Relaxed structures: HfSn2S6

In a sheet of HfSn2S6, every S atom was replaced by Se or Te. Each began in the structure of HfSn2S6, and the atoms and the in-plane lattice relaxed within its symmetry.

A sheet of HfSn2Se6, relaxed in r2SCAN (VASP):
9
Lattice="10.1518 0.0022 0 -0.7151 3.7404 0 0 0 16.1174" pbc="T T F"
Se 4.324 0.827 6.494
Se 0.683 2.069 6.501
Se 7.272 3.329 6.483
Sn 6.539 1.25 8.047
Hf 0 0 8.059
Sn 2.898 2.493 8.071
Se 2.165 0.414 9.635
Se 8.754 1.674 9.616
Se 5.113 2.916 9.624

A sheet of HfSn2Te6, relaxed in r2SCAN (VASP):
9
Lattice="11.1619 0.1171 0 -0.744 3.8914 0 0 0 16.3826" pbc="T T F"
Te 4.81 0.92 6.437
Te 8.137 3.573 6.44
Te 0.786 2.167 6.457
Hf 0 0 8.191
Sn 7.198 1.376 8.16
Sn 3.22 2.632 8.223
Te 2.281 0.436 9.942
Te 9.632 1.841 9.926
Te 5.608 3.089 9.946

A sheet of HfSn2Te6, relaxed in PBEsol (VASP):
9
Lattice="11.137 0.1851 0 -0.7171 3.7509 0 0 0 16.3826" pbc="T T F"
Te 4.816 0.921 6.409
Te 0.828 2.102 6.449
Te 8.182 3.508 6.41
Sn 7.192 1.375 8.131
Hf 0 0 8.191
Sn 3.228 2.561 8.251
Te 9.592 1.834 9.934
Te 2.238 0.428 9.973
Te 5.604 3.015 9.974

A sheet of HfSn2Se6, held on the lattice of HfSn2S6, relaxed in r2SCAN (VASP):
9
Lattice="9.7301 -0.0008 0 -0.6865 3.5907 0 0 0 15.9619" pbc="T T F"
Se 6.975 3.194 6.334
Se 4.14 0.792 6.372
Se 0.658 1.987 6.363
Hf 0 0 7.981
Sn 6.272 1.199 7.956
Sn 2.771 2.391 8.006
Se 2.069 0.396 9.627
Se 8.386 1.603 9.599
Se 4.903 2.798 9.59

A sheet of HfSn2Se6, held on the lattice of HfSn2S6, relaxed in PBEsol (VASP):
9
Lattice="9.6489 -0.0008 0 -0.6807 3.5608 0 0 0 15.9619" pbc="T T F"
Se 0.642 1.968 6.348
Se 6.93 3.17 6.315
Se 4.101 0.784 6.358
Hf 0 0 7.981
Sn 6.224 1.19 7.951
Sn 2.745 2.37 8.011
Se 2.038 0.39 9.647
Se 8.326 1.592 9.614
Se 4.867 2.776 9.604
